Relaxed structures: TaNbAu2

Films of TaNbAu2 with (010) faces were cut to different thicknesses. Each has the bulk's composition, and bare surfaces. Indices refer to the conventional cell of the ordered crystal (Cmm2). The in-plane lattice was held at the bulk's, and all atoms relaxed.

TaNbAu2 (Cmm2), relaxed in PBEsol (GPAW):
{"group": "Cmm2", "cell": {"a": 3.797, "b": 4.221, "c": 8.647}, "sites": [["Au", "2a", 0, 0, 0.5009], ["Au", "2b", 0, 0.5, 0.2421], ["Nb", "2b", 0, 0.5, 0.7438], ["Ta", "2a", 0, 0, 0.0009]]}

The (010) surface of TaNbAu2 (Cmm2), 4.2 Å film, relaxed in r2SCAN (VASP):
8
Lattice="3.8458 0 0 0 8.6495 0 0 0 15.1071" pbc="T T F"
Au 0 2.101 6.415
Au 1.923 4.317 6.437
Nb 0 6.465 6.617
Ta 1.923 8.636 6.617
Nb 1.923 6.465 8.491
Ta 0 8.636 8.49
Au 1.923 2.101 8.692
Au 0 4.317 8.67

The (010) surface of TaNbAu2 (Cmm2), 4.2 Å film, relaxed in PBEsol (GPAW):
8
Lattice="3.7905 0 0 0 8.6532 0 0 0 15.1071" pbc="T T F"
Au 0 2.109 6.438
Au 1.895 4.315 6.455
Nb 0 6.47 6.622
Ta 1.895 8.634 6.612
Nb 1.895 6.47 8.485
Ta 0 8.634 8.495
Au 1.895 2.109 8.669
Au 0 4.315 8.652

The (010) surface of TaNbAu2 (Cmm2), 6.3 Å film, relaxed in r2SCAN (VASP):
12
Lattice="3.8458 0 0 0 8.6495 0 0 0 17.2143" pbc="T T F"
Au 0 2.056 6.421
Au 1.923 4.33 6.452
Nb 0 6.561 6.579
Ta 1.923 8.56 6.592
Ta 0 0.078 8.607
Au 1.923 2.156 8.607
Au 0 4.289 8.607
Nb 1.923 6.37 8.607
Nb 0 6.561 10.636
Ta 1.923 8.56 10.623
Au 0 2.056 10.793
Au 1.923 4.33 10.762

The (010) surface of TaNbAu2 (Cmm2), 6.3 Å film, relaxed in PBEsol (GPAW):
12
Lattice="3.7905 0 0 0 8.6532 0 0 0 17.2143" pbc="T T F"
Au 0 2.062 6.447
Au 1.895 4.335 6.474
Nb 0 6.547 6.581
Ta 1.895 8.569 6.573
Ta 0 0.063 8.607
Au 1.895 2.151 8.607
Au 0 4.297 8.607
Nb 1.895 6.391 8.607
Nb 0 6.547 10.634
Ta 1.895 8.569 10.641
Au 1.895 4.335 10.741
Au 0 2.062 10.768

The (010) surface of TaNbAu2 (Cmm2), 8.4 Å film, relaxed in r2SCAN (VASP):
16
Lattice="3.8458 0 0 0 8.6495 0 0 0 19.3214" pbc="T T F"
Au 0 2.046 6.385
Au 1.923 4.314 6.442
Nb 0 6.524 6.591
Ta 1.923 8.594 6.575
Ta 0 0.054 8.582
Au 1.923 2.128 8.603
Au 0 4.314 8.602
Nb 1.923 6.414 8.577
Ta 1.923 0.054 10.74
Au 0 2.128 10.718
Au 1.923 4.314 10.719
Nb 0 6.414 10.744
Nb 1.923 6.524 12.73
Ta 0 8.594 12.746
Au 1.923 2.046 12.937
Au 0 4.314 12.879

The (010) surface of TaNbAu2 (Cmm2), 8.4 Å film, relaxed in PBEsol (GPAW):
16
Lattice="3.7905 0 0 0 8.6532 0 0 0 19.3214" pbc="T T F"
Au 0 2.063 6.419
Au 1.895 4.311 6.467
Nb 0 6.517 6.608
Ta 1.895 8.595 6.571
Ta 0 0.043 8.577
Au 1.895 2.126 8.608
Au 0 4.321 8.608
Nb 1.895 6.425 8.58
Ta 1.895 0.043 10.744
Au 0 2.126 10.713
Au 1.895 4.321 10.713
Nb 0 6.425 10.742
Nb 1.895 6.517 12.714
Ta 0 8.595 12.751
Au 1.895 2.063 12.903
Au 0 4.311 12.855
